Relaxed structures: CaTiO3

In CaTiO3, one O atom in 24 was replaced by N, F or S. All runs used one cell of 40 atoms, in which the atoms and the lattice relaxed.

CaTiO3 (R-3), relaxed in r2SCAN+D3(BJ)-ATM:
{"group": "R-3", "cell": {"a": 5.274, "c": 14.95}, "sites": [["Ca", "6c", 0, 0, 0.1367], ["O", "18f", 0.0101, 0.3988, 0.925], ["Ti", "6c", 0, 0, 0.3503]]}

N substituting for O in CaTiO3 (R-3), 1 in 24, spin-polarized, relaxed in HSE06:
40
Lattice="0.0178 -6.123 -5.0519 -5.286 -3.0375 5.0413 -5.2485 3.0363 -5.0021" pbc="T T T"
Ca -5.228 -3.039 -8.006
O -4.212 -4.289 -6.184
O -4.672 -1.577 -6.183
O -6.802 -3.329 -6.136
Ti -7.881 -4.619 -5.26
Ti -2.593 -4.606 -5.29
Ti -5.24 -0.047 -5.281
Ti -5.246 -3.132 -4.819
O -8.446 -6.091 -3.905
O -3.19 -6.058 -3.936
O -6.308 -4.402 -3.935
O -1.073 -4.318 -3.923
O -8.878 -3.381 -3.89
O -3.633 -3.345 -3.915
N -5.832 -1.487 -3.892
O -3.695 0.213 -3.892
O -6.246 1.285 -3.899
Ca -5.249 -6.148 -2.964
Ca -7.957 -1.544 -2.883
Ca -2.613 -1.545 -2.945
Ca -7.864 -4.601 -2.061
Ca -2.642 -4.596 -2.076
Ca -5.282 0.043 -2.046
O -4.262 -7.337 -1.123
O -6.805 -6.373 -1.119
O -4.709 -4.617 -1.103
O -6.92 -2.775 -1.076
O -1.653 -2.791 -1.092
O -9.448 -1.756 -1.07
O -4.214 -1.771 -1.118
O -7.341 -0.045 -1.083
O -2.06 -0.045 -1.107
Ti -5.266 -3.037 -0.237
Ti -5.263 -6.088 0.248
Ti -7.918 -1.541 0.282
Ti -2.623 -1.514 0.269
O -5.811 -4.542 1.144
O -3.709 -2.773 1.132
O -6.27 -1.835 1.139
Ca -5.281 -3.031 2.983

N substituting for O in CaTiO3 (R-3), 1 in 24, spin-polarized, relaxed in PBEsol:
40
Lattice="0.015 -6.1189 -5.0053 -5.2818 -3.0325 4.9883 -5.2489 3.0308 -4.9546" pbc="T T T"
Ca -5.23 -3.038 -7.94
O -4.679 -1.586 -6.15
O -4.214 -4.275 -6.142
O -6.797 -3.329 -6.103
Ti -2.597 -4.608 -5.256
Ti -7.881 -4.616 -5.222
Ti -5.242 -0.059 -5.231
Ti -5.25 -3.113 -4.766
O -8.44 -6.082 -3.857
O -3.193 -6.047 -3.888
O -6.323 -4.39 -3.882
O -1.088 -4.311 -3.869
O -3.636 -3.346 -3.86
O -8.878 -3.386 -3.842
N -5.801 -1.478 -3.842
O -3.698 0.216 -3.828
O -6.242 1.275 -3.844
Ca -5.255 -6.139 -2.949
Ca -7.936 -1.549 -2.879
Ca -2.619 -1.546 -2.921
Ca -2.645 -4.596 -2.055
Ca -7.865 -4.598 -2.041
Ca -5.276 0.046 -2.019
O -4.265 -7.324 -1.134
O -6.796 -6.369 -1.134
O -4.715 -4.619 -1.115
O -6.92 -2.768 -1.091
O -1.662 -2.791 -1.091
O -9.437 -1.765 -1.079
O -4.205 -1.767 -1.123
O -7.344 -0.052 -1.095
O -2.059 -0.054 -1.115
Ti -5.267 -3.037 -0.247
Ti -5.264 -6.084 0.248
Ti -7.915 -1.538 0.279
Ti -2.625 -1.515 0.276
O -5.809 -4.529 1.143
O -3.714 -2.774 1.137
O -6.264 -1.838 1.137
Ca -5.268 -3.032 2.954

N substituting for O in CaTiO3 (R-3), 1 in 24, spin-polarized, relaxed in r2SCAN:
40
Lattice="0.0173 -6.1428 -5.0397 -5.3009 -3.0448 5.0255 -5.2661 3.0447 -4.9888" pbc="T T T"
Ca -5.245 -3.047 -7.987
O -4.226 -4.296 -6.177
O -4.686 -1.584 -6.183
O -6.821 -3.339 -6.135
Ti -7.904 -4.634 -5.259
Ti -2.602 -4.622 -5.289
Ti -5.259 -0.053 -5.275
Ti -5.262 -3.138 -4.799
O -8.471 -6.108 -3.888
O -3.203 -6.074 -3.919
O -6.331 -4.415 -3.917
O -1.082 -4.33 -3.903
O -8.904 -3.392 -3.873
O -3.644 -3.354 -3.895
N -5.842 -1.489 -3.875
O -3.709 0.212 -3.866
O -6.265 1.289 -3.877
Ca -5.268 -6.167 -2.96
Ca -7.977 -1.55 -2.881
Ca -2.621 -1.551 -2.935
Ca -7.887 -4.616 -2.061
Ca -2.653 -4.613 -2.074
Ca -5.295 0.048 -2.039
O -4.275 -7.358 -1.134
O -6.822 -6.393 -1.132
O -4.726 -4.633 -1.114
O -6.945 -2.784 -1.086
O -1.664 -2.804 -1.095
O -9.477 -1.762 -1.075
O -4.227 -1.773 -1.126
O -7.364 -0.047 -1.093
O -2.066 -0.048 -1.115
Ti -5.284 -3.046 -0.249
Ti -5.278 -6.106 0.254
Ti -7.945 -1.546 0.289
Ti -2.632 -1.519 0.279
O -3.723 -2.781 1.14
O -6.289 -1.842 1.143
O -5.827 -4.552 1.15
Ca -5.292 -3.04 2.973

N substituting for O in CaTiO3 (R-3), 1 in 24, spin-polarized, relaxed in r2SCAN+D3(BJ)-ATM:
40
Lattice="0.0163 -6.1299 -5.0197 -5.2901 -3.0393 5.0056 -5.2553 3.038 -4.9696" pbc="T T T"
Ca -5.236 -3.041 -7.958
O -4.218 -4.285 -6.157
O -4.678 -1.582 -6.16
O -6.807 -3.333 -6.115
Ti -2.598 -4.612 -5.268
Ti -5.248 -0.051 -5.252
Ti -7.888 -4.625 -5.238
Ti -5.252 -3.13 -4.781
O -8.455 -6.095 -3.869
O -3.196 -6.06 -3.901
O -6.32 -4.407 -3.9
O -1.081 -4.32 -3.884
O -8.885 -3.387 -3.855
O -3.636 -3.349 -3.878
N -5.83 -1.488 -3.855
O -6.25 1.283 -3.86
O -3.702 0.211 -3.848
Ca -5.257 -6.154 -2.95
Ca -7.962 -1.548 -2.874
Ca -2.616 -1.549 -2.926
Ca -7.872 -4.608 -2.051
Ca -2.648 -4.604 -2.064
Ca -5.284 0.048 -2.029
O -4.268 -7.342 -1.131
O -6.807 -6.381 -1.13
O -4.718 -4.625 -1.114
O -6.933 -2.778 -1.085
O -1.663 -2.798 -1.093
O -9.459 -1.759 -1.074
O -4.217 -1.77 -1.125
O -7.35 -0.05 -1.092
O -2.063 -0.05 -1.114
Ti -5.274 -3.041 -0.247
Ti -5.268 -6.095 0.252
Ti -7.928 -1.543 0.287
Ti -2.627 -1.517 0.276
O -5.814 -4.542 1.148
O -3.717 -2.776 1.138
O -6.275 -1.839 1.141
Ca -5.282 -3.033 2.963

F substituting for O in CaTiO3 (R-3), 1 in 24, spin-polarized, relaxed in HSE06:
40
Lattice="-0.0087 -6.1039 -5.0143 -5.2985 -3.0584 5.0132 -5.3011 3.05 -5.0212" pbc="T T T"
Ca -5.332 -3.086 -7.977
O -4.249 -4.313 -6.184
O -6.933 -3.341 -6.182
O -4.757 -1.53 -6.039
Ti -7.949 -4.571 -5.264
Ti -5.269 0.11 -5.318
Ti -2.637 -4.552 -5.232
Ti -5.27 -3.176 -4.859
O -8.566 -6.089 -3.898
O -3.198 -6.076 -3.894
O -6.421 -4.403 -3.929
O -1.019 -4.347 -3.903
O -3.528 -3.376 -3.901
O -8.94 -3.344 -3.903
O -3.765 0.242 -3.943
O -6.303 1.183 -3.915
F -5.945 -1.473 -3.745
Ca -2.64 -1.521 -2.976
Ca -5.275 -6.089 -2.949
Ca -8.036 -1.507 -2.927
Ca -7.967 -4.61 -2.065
Ca -2.639 -4.561 -2.07
Ca -5.302 0.011 -2.02
O -9.56 -1.725 -1.166
O -4.313 -7.33 -1.101
O -6.851 -6.37 -1.118
O -4.727 -4.613 -1.132
O -6.962 -2.775 -1.111
O -1.651 -2.753 -1.118
O -4.233 -1.78 -1.129
O -7.394 -0.075 -1.105
O -2.081 -0.065 -1.1
Ti -5.305 -3.075 -0.269
Ti -5.286 -6.127 0.245
Ti -2.658 -1.522 0.223
Ti -7.93 -1.508 0.266
O -5.851 -4.534 1.1
O -3.752 -2.788 1.099
O -6.324 -1.802 1.122
Ca -5.348 -2.985 2.939

F substituting for O in CaTiO3 (R-3), 1 in 24, spin-polarized, relaxed in PBEsol:
40
Lattice="0.0048 -6.1038 -4.9667 -5.2888 -3.0608 4.9827 -5.2679 3.0543 -4.9644" pbc="T T T"
Ca -5.305 -3.062 -7.916
O -4.294 -4.336 -6.076
O -6.833 -3.272 -6.105
O -4.705 -1.56 -5.958
Ti -5.236 0.11 -5.259
Ti -7.865 -4.569 -5.187
Ti -2.574 -4.582 -5.193
Ti -5.214 -3.191 -4.855
O -3.593 -3.368 -3.865
O -3.73 0.228 -3.867
O -8.514 -6.079 -3.816
O -3.172 -6.087 -3.832
O -6.389 -4.331 -3.824
O -1.056 -4.326 -3.848
O -8.91 -3.357 -3.809
O -6.253 1.171 -3.848
F -5.915 -1.511 -3.723
Ca -5.261 -6.074 -2.926
Ca -7.992 -1.527 -2.881
Ca -2.606 -1.534 -2.946
Ca -7.923 -4.598 -2.012
Ca -2.652 -4.563 -2.035
Ca -5.271 -0.019 -2.009
O -4.272 -7.304 -1.095
O -6.815 -6.377 -1.132
O -4.723 -4.621 -1.119
O -6.942 -2.753 -1.099
O -1.653 -2.758 -1.123
O -4.198 -1.791 -1.123
O -9.507 -1.716 -1.134
O -7.344 -0.057 -1.085
O -2.061 -0.062 -1.118
Ti -5.294 -3.066 -0.242
Ti -5.26 -6.112 0.243
Ti -2.658 -1.541 0.242
Ti -7.912 -1.512 0.295
O -5.829 -4.519 1.121
O -3.73 -2.807 1.122
O -6.273 -1.803 1.137
Ca -5.304 -2.969 2.932

F substituting for O in CaTiO3 (R-3), 1 in 24, spin-polarized, relaxed in r2SCAN:
40
Lattice="-0.0167 -6.1093 -5.0077 -5.2965 -3.0629 5.0002 -5.3155 3.0545 -5.0254" pbc="T T T"
Ca -5.345 -3.091 -7.996
O -4.298 -4.305 -6.233
O -6.923 -3.325 -6.176
O -4.76 -1.559 -6.047
Ti -7.973 -4.566 -5.283
Ti -5.289 0.09 -5.326
Ti -2.678 -4.546 -5.215
Ti -5.238 -3.221 -4.871
O -8.561 -6.077 -3.9
O -3.232 -6.063 -3.881
O -6.384 -4.393 -3.932
O -1.029 -4.351 -3.881
O -8.945 -3.344 -3.909
O -3.569 -3.343 -3.867
O -3.785 0.244 -3.935
O -6.326 1.169 -3.906
F -5.956 -1.501 -3.785
Ca -8.045 -1.499 -2.954
Ca -2.642 -1.498 -2.959
Ca -5.301 -6.116 -2.934
Ca -7.974 -4.601 -2.079
Ca -2.648 -4.57 -2.071
Ca -5.324 -0.004 -2.044
O -9.569 -1.739 -1.189
O -4.314 -7.34 -1.117
O -6.869 -6.359 -1.118
O -4.735 -4.619 -1.142
O -6.969 -2.765 -1.136
O -1.653 -2.767 -1.125
O -4.237 -1.776 -1.143
O -7.41 -0.072 -1.135
O -2.079 -0.079 -1.094
Ti -5.306 -3.073 -0.28
Ti -7.941 -1.513 0.249
Ti -2.657 -1.511 0.225
Ti -5.304 -6.13 0.254
O -5.853 -4.539 1.113
O -3.767 -2.784 1.102
O -6.338 -1.817 1.124
Ca -5.346 -3.002 2.937

F substituting for O in CaTiO3 (R-3), 1 in 24, spin-polarized, relaxed in r2SCAN+D3(BJ)-ATM:
40
Lattice="-0.0179 -6.0949 -4.9885 -5.2847 -3.0566 4.9808 -5.3051 3.0478 -5.0079" pbc="T T T"
Ca -5.337 -3.084 -7.969
O -4.291 -4.295 -6.216
O -6.908 -3.315 -6.156
O -4.752 -1.558 -6.03
Ti -7.957 -4.555 -5.264
Ti -5.279 0.087 -5.307
Ti -2.674 -4.535 -5.193
Ti -5.226 -3.215 -4.855
O -8.544 -6.061 -3.884
O -3.228 -6.047 -3.863
O -6.371 -4.383 -3.915
O -1.029 -4.34 -3.863
O -8.926 -3.336 -3.894
O -3.779 0.242 -3.918
O -6.315 1.163 -3.888
O -3.564 -3.331 -3.848
F -5.941 -1.499 -3.774
Ca -5.293 -6.104 -2.925
Ca -8.026 -1.495 -2.949
Ca -2.636 -1.492 -2.948
Ca -7.959 -4.59 -2.071
Ca -2.645 -4.559 -2.061
Ca -5.313 -0.005 -2.036
O -9.547 -1.737 -1.187
O -4.306 -7.323 -1.116
O -6.855 -6.342 -1.116
O -4.727 -4.609 -1.141
O -6.955 -2.757 -1.138
O -1.651 -2.762 -1.123
O -4.227 -1.771 -1.141
O -7.395 -0.072 -1.136
O -2.072 -0.08 -1.091
Ti -5.296 -3.065 -0.278
Ti -7.927 -1.511 0.245
Ti -2.652 -1.508 0.224
Ti -5.293 -6.115 0.252
O -5.84 -4.527 1.112
O -3.761 -2.778 1.101
O -6.326 -1.815 1.12
Ca -5.332 -2.996 2.928

S substituting for O in CaTiO3 (R-3), 1 in 24, relaxed in HSE06:
40
Lattice="0.0786 -6.2347 -5.1337 -5.3265 -3.0526 5.1377 -5.1952 3.0676 -4.9888" pbc="T T T"
Ca -5.1 -3.145 -8.146
O -4.049 -4.291 -6.302
O -6.656 -3.55 -6.26
O -4.627 -1.558 -6.187
Ti -7.81 -4.764 -5.288
Ti -2.444 -4.668 -5.296
Ti -5.22 0.023 -5.33
Ti -5.117 -3.365 -4.973
O -6.142 -4.595 -4.058
O -3.08 -6.175 -3.958
O -0.949 -4.417 -4.002
O -3.483 -3.543 -3.988
O -8.346 -6.153 -3.898
O -8.781 -3.451 -3.88
O -3.628 0.297 -3.883
O -6.192 1.281 -3.919
S -5.857 -1.641 -3.679
Ca -2.747 -1.609 -2.99
Ca -5.124 -6.245 -2.939
Ca -8.243 -1.54 -2.764
Ca -7.818 -4.667 -2.037
Ca -2.496 -4.701 -2.034
Ca -5.29 0.156 -1.879
O -1.666 -2.763 -1.17
O -4.227 -7.448 -1.133
O -6.723 -6.442 -1.082
O -2.102 -0.019 -1.08
O -4.633 -4.644 -1.049
O -4.238 -1.753 -1.044
O -7.376 -0.075 -1.026
O -6.964 -2.854 -0.933
O -9.531 -1.675 -0.94
Ti -5.25 -3.061 -0.183
Ti -5.217 -6.134 0.276
Ti -2.65 -1.502 0.284
Ti -7.889 -1.547 0.393
O -5.772 -4.617 1.221
O -3.747 -2.746 1.178
O -6.241 -1.804 1.219
Ca -5.434 -2.99 3.062

S substituting for O in CaTiO3 (R-3), 1 in 24, relaxed in PBEsol:
40
Lattice="0.0767 -6.2282 -5.0829 -5.3146 -3.0447 5.0792 -5.1946 3.0639 -4.9408" pbc="T T T"
Ca -5.105 -3.142 -8.081
O -4.029 -4.266 -6.27
O -6.638 -3.557 -6.235
O -4.629 -1.567 -6.138
Ti -7.795 -4.753 -5.254
Ti -2.445 -4.665 -5.256
Ti -5.223 0.02 -5.277
Ti -5.107 -3.348 -4.925
O -6.149 -4.58 -4.006
O -3.068 -6.16 -3.906
O -8.335 -6.139 -3.85
O -0.954 -4.403 -3.938
O -3.482 -3.546 -3.929
O -6.188 1.263 -3.862
O -8.76 -3.447 -3.839
O -3.646 0.295 -3.818
S -5.85 -1.644 -3.627
Ca -2.744 -1.606 -2.963
Ca -5.115 -6.227 -2.921
Ca -8.237 -1.537 -2.743
Ca -7.808 -4.67 -2.029
Ca -2.487 -4.7 -2.012
Ca -5.279 0.17 -1.86
O -1.675 -2.758 -1.168
O -4.221 -7.431 -1.141
O -6.698 -6.437 -1.099
O -4.625 -4.639 -1.064
O -4.232 -1.746 -1.058
O -2.108 -0.029 -1.091
O -7.368 -0.085 -1.038
O -6.972 -2.852 -0.944
O -9.524 -1.657 -0.935
Ti -5.252 -3.059 -0.198
Ti -5.206 -6.125 0.273
Ti -2.649 -1.506 0.284
Ti -7.884 -1.538 0.394
O -5.761 -4.598 1.219
O -3.753 -2.738 1.181
O -6.228 -1.796 1.21
Ca -5.422 -2.977 3.024

S substituting for O in CaTiO3 (R-3), 1 in 24, relaxed in r2SCAN:
40
Lattice="0.0766 -6.2527 -5.1152 -5.3387 -3.064 5.1202 -5.2109 3.0788 -4.9759" pbc="T T T"
Ca -5.116 -3.145 -8.117
O -4.054 -4.293 -6.294
O -6.669 -3.57 -6.258
O -4.633 -1.557 -6.188
Ti -7.828 -4.78 -5.287
Ti -2.454 -4.682 -5.288
Ti -5.235 0.02 -5.323
Ti -5.13 -3.376 -4.943
O -6.163 -4.615 -4.034
O -0.957 -4.423 -3.972
O -3.495 -3.552 -3.959
O -8.369 -6.171 -3.877
O -3.087 -6.186 -3.935
O -8.799 -3.463 -3.866
O -3.65 0.295 -3.853
O -6.21 1.288 -3.895
S -5.895 -1.647 -3.677
Ca -2.743 -1.611 -2.978
Ca -5.134 -6.267 -2.928
Ca -8.279 -1.547 -2.752
Ca -7.828 -4.688 -2.044
Ca -2.503 -4.718 -2.024
Ca -5.299 0.167 -1.887
O -1.676 -2.77 -1.173
O -4.238 -7.475 -1.138
O -6.733 -6.468 -1.091
O -4.647 -4.659 -1.059
O -4.254 -1.755 -1.056
O -2.113 -0.024 -1.091
O -7.393 -0.085 -1.037
O -6.995 -2.867 -0.939
O -9.564 -1.667 -0.93
Ti -5.268 -3.068 -0.196
Ti -5.231 -6.155 0.285
Ti -2.655 -1.508 0.292
Ti -7.915 -1.551 0.402
O -5.783 -4.629 1.234
O -3.761 -2.751 1.185
O -6.258 -1.81 1.221
Ca -5.447 -2.997 3.05

S substituting for O in CaTiO3 (R-3), 1 in 24, relaxed in r2SCAN+D3(BJ)-ATM:
40
Lattice="0.0762 -6.2382 -5.0961 -5.3239 -3.0526 5.0955 -5.2023 3.0704 -4.9561" pbc="T T T"
Ca -5.109 -3.139 -8.093
O -4.038 -4.277 -6.28
O -6.651 -3.563 -6.247
O -4.627 -1.56 -6.16
Ti -7.806 -4.766 -5.27
Ti -2.449 -4.673 -5.27
Ti -5.23 0.018 -5.294
Ti -5.115 -3.357 -4.933
O -6.15 -4.6 -4.024
O -0.955 -4.41 -3.953
O -8.349 -6.153 -3.862
O -3.078 -6.168 -3.921
O -8.777 -3.455 -3.852
O -3.487 -3.542 -3.944
O -6.199 1.28 -3.877
O -3.649 0.293 -3.83
S -5.886 -1.647 -3.653
Ca -2.732 -1.606 -2.969
Ca -5.122 -6.245 -2.925
Ca -8.267 -1.544 -2.744
Ca -7.812 -4.679 -2.039
Ca -2.497 -4.708 -2.018
Ca -5.286 0.17 -1.877
O -1.676 -2.764 -1.168
O -4.226 -7.449 -1.14
O -6.711 -6.451 -1.097
O -4.635 -4.645 -1.063
O -4.244 -1.747 -1.056
O -2.108 -0.026 -1.093
O -7.379 -0.086 -1.04
O -6.986 -2.862 -0.938
O -9.547 -1.658 -0.926
Ti -5.26 -3.06 -0.198
Ti -5.215 -6.139 0.275
Ti -2.651 -1.506 0.287
Ti -7.899 -1.544 0.398
O -5.766 -4.612 1.227
O -3.755 -2.741 1.183
O -6.243 -1.801 1.214
Ca -5.428 -2.982 3.035
